Computed properties of NbZn2Al (P4/mmm)

The starting structure is a calculated one from the Open Quantum Materials Database.

How was it computed?
We optimised the atoms and lattice with plane-wave PBEsol in VASP, keeping the symmetry. For comparison we relaxed it with the hybrid HSE06 (VASP), the machine-learned potential PET-MAD-S 1.6 and LDA (Quantum ESPRESSO).

Computing times, on virtual CPUs of a shared Intel Xeon server
Method | k-points | One run
PBEsol (VASP) | 10×10×10 | not given
LDA (Quantum ESPRESSO) | 10×10×10 | 60 s on 2 CPUs
r2SCAN (GPAW) | 10×10×10 | not given
MS-B86bl (VASP) | 10×10×10 | not given
HSE06 (VASP) | 8×8×8 | not given
RPA@r2SCAN (VASP) | n/a | not given
PET-MAD-S 1.6 | n/a | under 1 s on 1 CPU
PBEsol+DMFT (w2dynamics) | 16×16×16 | not given
One run is the wall time to compute the 4-atom cell from scratch, at fixed geometry with those k-points, plus any analysis of its bands, orbitals and charges, which differs between methods. HSE06 (VASP) takes its exact exchange from every second k-point along each axis. The RPA's time for a cell covers about twenty starts of its program, on the primitive cell and several k-meshes, which count as one run. DMFT's k-points and times are for primitive cells, which can have fewer atoms, and one run covers its bands and all the iterations of its loop.

HSE06 tends to make a metal's bands too wide and its moments too large, so a GGA is often nearer to measurement. The density of states is a broadened average over interpolated bands, and can be 20% or more from the value at the Fermi level itself.

What does the calculation predict?
Formation energy (eV/atom): PBEsol gives −0.293, HSE06 gives −0.332, PET-MAD-S 1.6 gives −0.337, LDA gives −0.311
Volume per atom (Å³): PBEsol gives 14.82, HSE06 gives 15.17, PET-MAD-S 1.6 gives 14.95, LDA gives 14.33
Bulk modulus (GPa): PBEsol gives 139, PET-MAD-S 1.6 gives 127
Density of states at E_F (states/eV per atom): PBEsol gives 0.24, HSE06 gives 0.16, LDA gives 0.23
Shear modulus (GPa): PBEsol gives 91, PET-MAD-S 1.6 gives 74
Debye temperature from elasticity (K): PBEsol gives 484, PET-MAD-S 1.6 gives 438
Highest phonon at Γ (cm⁻¹): PBEsol gives 335, PET-MAD-S 1.6 gives 344

It has no band gap in PBEsol, and the states at the Fermi level are mainly Nb d. It has none in HSE06 either. Dynamical mean-field theory (PBEsol+DMFT in w2dynamics; U = 3 eV and J = 0.48 eV on Nb d) describes the paramagnet at 600 K. Such results depend on U and J. The paramagnet is a Fermi liquid. It has a mass enhancement of 1.1 and no large unscreened d moment.

What is known of its stability?
At 0 K, PBEsol finds no imaginary vibration at the zone centre. The RPA's numerical error is about 5 meV per atom in a crystal with a clear gap and 15 in one without, or at times three times that, so it doesn't resolve smaller differences. In RPA@r2SCAN (VASP), at the PBEsol geometry and so with some strain energy, this crystal's formation energy from the elements is −0.303 eV/atom.

Where are the atoms?
The crystal is tetragonal (P4/mmm). Its primitive cell in fractional coordinates:
a, b, c = 3.875, 3.875, 3.947 Å; α, β, γ = 90°, 90°, 90°
Al 0.5 0.5 0
Zn 0 0.5 0.5
Zn 0.5 0 0.5
Nb 0 0 0